Relaxed structures: Ti2Sn2S5Te3

Biaxial strain was applied to Ti2Sn2S5Te3 in the (001) plane. Positive strain is tensile. Indices refer to the conventional cell of the ordered crystal (Pm). The atoms and the rest of the lattice relaxed, so that the only stress is the imposed one.

Ti2Sn2S5Te3 (Pm), -2.4% biaxial strain in the (001) plane, relaxed in PBE+D3(BJ) (VASP):
{"group": "Pm", "cell": {"a": 6.334, "b": 3.535, "c": 12.346, "beta": 90.37}, "sites": [["S", "1a", 0.3443, 0, 0.2393], ["S", "1a", 0.6858, 0, 0.7507], ["S", "1a", 0.9686, 0, 0.0059], ["S", "1b", 0.5085, 0.5, 0.0082], ["S", "1b", 0.8172, 0.5, 0.235], ["Sn", "1a", 0.345, 0, 0.6309], ["Sn", "1b", 0.1635, 0.5, 0.1191], ["Te", "1a", 0.987, 0, 0.4874], ["Te", "1b", 0.1535, 0.5, 0.7851], ["Te", "1b", 0.5511, 0.5, 0.4683], ["Ti", "1a", 0.6557, 0, 0.1249], ["Ti", "1b", 0.8197, 0.5, 0.6453]]}

Ti2Sn2S5Te3 (Pm), -1.2% biaxial strain in the (001) plane, relaxed in PBE+D3(BJ) (VASP):
{"group": "Pm", "cell": {"a": 6.412, "b": 3.579, "c": 12.233, "beta": 90.32}, "sites": [["S", "1a", 0.3462, 0, 0.239], ["S", "1a", 0.6835, 0, 0.7512], ["S", "1a", 0.971, 0, 0.0064], ["S", "1b", 0.5085, 0.5, 0.008], ["S", "1b", 0.8165, 0.5, 0.2338], ["Sn", "1a", 0.3441, 0, 0.6298], ["Sn", "1b", 0.1644, 0.5, 0.12], ["Te", "1a", 0.9839, 0, 0.4883], ["Te", "1b", 0.1535, 0.5, 0.7839], ["Te", "1b", 0.5533, 0.5, 0.4689], ["Ti", "1a", 0.6569, 0, 0.1234], ["Ti", "1b", 0.8182, 0.5, 0.6474]]}

Ti2Sn2S5Te3 (Pm), +1.2% biaxial strain in the (001) plane, relaxed in PBE+D3(BJ) (VASP):
{"group": "Pm", "cell": {"a": 6.568, "b": 3.666, "c": 12.0, "beta": 90.14}, "sites": [["S", "1a", 0.3493, 0, 0.2388], ["S", "1a", 0.6807, 0, 0.7512], ["S", "1a", 0.9752, 0, 0.0077], ["S", "1b", 0.5079, 0.5, 0.008], ["S", "1b", 0.8139, 0.5, 0.2316], ["Sn", "1a", 0.3425, 0, 0.6274], ["Sn", "1b", 0.1651, 0.5, 0.1226], ["Te", "1a", 0.979, 0, 0.4893], ["Te", "1b", 0.1543, 0.5, 0.7825], ["Te", "1b", 0.5563, 0.5, 0.4699], ["Ti", "1a", 0.6589, 0, 0.1199], ["Ti", "1b", 0.817, 0.5, 0.6509]]}

Ti2Sn2S5Te3 (Pm), +2.4% biaxial strain in the (001) plane, relaxed in PBE+D3(BJ) (VASP):
{"group": "Pm", "cell": {"a": 6.645, "b": 3.709, "c": 11.841, "beta": 90.08}, "sites": [["S", "1a", 0.3517, 0, 0.7601], ["S", "1a", 0.679, 0, 0.2491], ["S", "1a", 0.9779, 0, 0.9912], ["S", "1b", 0.5076, 0.5, 0.992], ["S", "1b", 0.8121, 0.5, 0.769], ["Sn", "1a", 0.3411, 0, 0.3742], ["Sn", "1b", 0.1661, 0.5, 0.8745], ["Te", "1a", 0.9771, 0, 0.5111], ["Te", "1b", 0.1537, 0.5, 0.2177], ["Te", "1b", 0.5564, 0.5, 0.5303], ["Ti", "1a", 0.661, 0, 0.8828], ["Ti", "1b", 0.8163, 0.5, 0.3479]]}

Ti2Sn2S5Te3 (Pm), +2.4% biaxial strain in the (001) plane, other dimensions held, relaxed in PBE+D3(BJ) (VASP):
{"group": "Pm", "cell": {"a": 6.646, "b": 3.709, "c": 12.12, "beta": 90.22}, "sites": [["S", "1a", 0.3502, 0, 0.2368], ["S", "1a", 0.6797, 0, 0.7484], ["S", "1a", 0.9759, 0, 0.0101], ["S", "1b", 0.5075, 0.5, 0.0107], ["S", "1b", 0.8134, 0.5, 0.2296], ["Sn", "1a", 0.3413, 0, 0.6257], ["Sn", "1b", 0.1648, 0.5, 0.1235], ["Te", "1a", 0.976, 0, 0.4916], ["Te", "1b", 0.1557, 0.5, 0.7796], ["Te", "1b", 0.5585, 0.5, 0.4724], ["Ti", "1a", 0.6601, 0, 0.1194], ["Ti", "1b", 0.8169, 0.5, 0.6522]]}
